Relaxed structures: MgLaPdSi2

In MgLaPdSi2, a fraction x of the La atoms was replaced by Y. Every composition used one cell of 10 atoms with 2 of these sites, and the atoms and the lattice relaxed.

MgLaPdSi2 (F222), relaxed in r2SCAN (our DFT code):
{"group": "F222", "cell": {"a": 5.969, "b": 5.976, "c": 10.845}, "sites": [["La", "4a", 0, 0, 0], ["Mg", "4d", 0.25, 0.25, 0.75], ["Pd", "4c", 0.25, 0.25, 0.25], ["Si", "8g", 0, 0, 0.3904]]}

MgLaPdSi2 (F222), relaxed in PBEsol (our DFT code):
{"group": "F222", "cell": {"a": 5.897, "b": 5.907, "c": 10.796}, "sites": [["La", "4a", 0, 0, 0], ["Mg", "4d", 0.25, 0.25, 0.75], ["Pd", "4c", 0.25, 0.25, 0.25], ["Si", "8g", 0, 0, 0.3906]]}

MgLaPdSi2 (F222), relaxed in vdW-DF3-opt2 (Quantum ESPRESSO):
{"group": "F222", "cell": {"a": 5.937, "b": 5.947, "c": 10.864}, "sites": [["La", "4a", 0, 0, 0], ["Mg", "4d", 0.25, 0.25, 0.75], ["Pd", "4c", 0.25, 0.25, 0.25], ["Si", "8g", 0, 0, 0.3906]]}

MgLaPdSi2 (F222), relaxed in HSE06 (our DFT code):
{"group": "F222", "cell": {"a": 5.944, "b": 5.953, "c": 10.856}, "sites": [["La", "4a", 0, 0, 0], ["Mg", "4d", 0.25, 0.25, 0.75], ["Pd", "4c", 0.25, 0.25, 0.25], ["Si", "8g", 0, 0, 0.3911]]}

MgLaPdSi2 (F222), relaxed in HISS (our DFT code):
{"group": "F222", "cell": {"a": 5.943, "b": 5.951, "c": 10.837}, "sites": [["La", "4a", 0, 0, 0], ["Mg", "4d", 0.25, 0.25, 0.75], ["Pd", "4c", 0.25, 0.25, 0.25], ["Si", "8g", 0, 0, 0.3914]]}

MgLaPdSi2 (F222), relaxed in WC (SIESTA):
{"group": "F222", "cell": {"a": 5.928, "b": 5.939, "c": 10.85}, "sites": [["La", "4a", 0, 0, 0], ["Mg", "4d", 0.25, 0.25, 0.75], ["Pd", "4c", 0.25, 0.25, 0.25], ["Si", "8g", 0, 0, 0.3909]]}

Mg2LaYPd2Si4 (C222), relaxed in PBEsol (our DFT code):
{"group": "C222", "cell": {"a": 5.785, "b": 10.827, "c": 5.795}, "sites": [["La", "2c", 0, 0.5, 0.5], ["Mg", "4k", 0.25, 0.25, 0.2475], ["Pd", "4k", 0.25, 0.25, 0.752], ["Si", "4g", 0, 0.3926, 0], ["Si", "4h", 0, 0.108, 0.5], ["Y", "2a", 0, 0, 0]]}

Mg2LaYPd2Si4 (C222), relaxed in vdW-DF3-opt2 (Quantum ESPRESSO):
{"group": "C222", "cell": {"a": 5.82, "b": 10.893, "c": 5.832}, "sites": [["La", "2c", 0, 0.5, 0.5], ["Mg", "4k", 0.25, 0.25, 0.2473], ["Pd", "4k", 0.25, 0.25, 0.7523], ["Si", "4g", 0, 0.3928, 0], ["Si", "4h", 0, 0.1079, 0.5], ["Y", "2a", 0, 0, 0]]}

Mg2LaYPd2Si4 (C222), relaxed in HSE06 (our DFT code):
{"group": "C222", "cell": {"a": 5.829, "b": 10.874, "c": 5.842}, "sites": [["La", "2c", 0, 0.5, 0.5], ["Mg", "4k", 0.25, 0.25, 0.2474], ["Pd", "4k", 0.25, 0.25, 0.7523], ["Si", "4g", 0, 0.393, 0], ["Si", "4h", 0, 0.1076, 0.5], ["Y", "2a", 0, 0, 0]]}

Mg2LaYPd2Si4 (C222), relaxed in HISS (our DFT code):
{"group": "C222", "cell": {"a": 5.825, "b": 10.855, "c": 5.837}, "sites": [["La", "2c", 0, 0.5, 0.5], ["Mg", "4k", 0.25, 0.25, 0.2474], ["Pd", "4k", 0.25, 0.25, 0.7524], ["Si", "4g", 0, 0.3933, 0], ["Si", "4h", 0, 0.1073, 0.5], ["Y", "2a", 0, 0, 0]]}

Mg2LaYPd2Si4 (C222), relaxed in WC (SIESTA):
{"group": "C222", "cell": {"a": 5.812, "b": 10.881, "c": 5.823}, "sites": [["La", "2c", 0, 0.5, 0.5], ["Mg", "4k", 0.25, 0.25, 0.2479], ["Pd", "4k", 0.25, 0.25, 0.752], ["Si", "4g", 0, 0.393, 0], ["Si", "4h", 0, 0.1075, 0.5], ["Y", "2a", 0, 0, 0]]}

MgYPdSi2 (F222), relaxed in r2SCAN (our DFT code):
{"group": "F222", "cell": {"a": 5.715, "b": 5.721, "c": 10.913}, "sites": [["Mg", "4d", 0.25, 0.25, 0.75], ["Pd", "4c", 0.25, 0.25, 0.25], ["Si", "8g", 0, 0, 0.3944], ["Y", "4a", 0, 0, 0]]}

MgYPdSi2 (F222), relaxed in PBEsol (our DFT code):
{"group": "F222", "cell": {"a": 5.664, "b": 5.666, "c": 10.871}, "sites": [["Mg", "4d", 0.25, 0.25, 0.75], ["Pd", "4c", 0.25, 0.25, 0.25], ["Si", "8g", 0, 0, 0.3944], ["Y", "4a", 0, 0, 0]]}

MgYPdSi2 (F222), relaxed in vdW-DF3-opt2 (Quantum ESPRESSO):
{"group": "F222", "cell": {"a": 5.693, "b": 5.697, "c": 10.938}, "sites": [["Mg", "4d", 0.25, 0.25, 0.75], ["Pd", "4c", 0.25, 0.25, 0.25], ["Si", "8g", 0, 0, 0.3946], ["Y", "4a", 0, 0, 0]]}

MgYPdSi2 (F222), relaxed in HSE06 (our DFT code):
{"group": "F222", "cell": {"a": 5.703, "b": 5.711, "c": 10.915}, "sites": [["Mg", "4d", 0.25, 0.25, 0.75], ["Pd", "4c", 0.25, 0.25, 0.25], ["Si", "8g", 0, 0, 0.3947], ["Y", "4a", 0, 0, 0]]}

MgYPdSi2 (F222), relaxed in HISS (our DFT code):
{"group": "F222", "cell": {"a": 5.696, "b": 5.703, "c": 10.896}, "sites": [["Mg", "4d", 0.25, 0.25, 0.75], ["Pd", "4c", 0.25, 0.25, 0.25], ["Si", "8g", 0, 0, 0.3951], ["Y", "4a", 0, 0, 0]]}

MgYPdSi2 (F222), relaxed in WC (SIESTA):
{"group": "F222", "cell": {"a": 5.686, "b": 5.689, "c": 10.933}, "sites": [["Mg", "4d", 0.25, 0.25, 0.75], ["Pd", "4c", 0.25, 0.25, 0.25], ["Si", "8g", 0, 0, 0.3949], ["Y", "4a", 0, 0, 0]]}
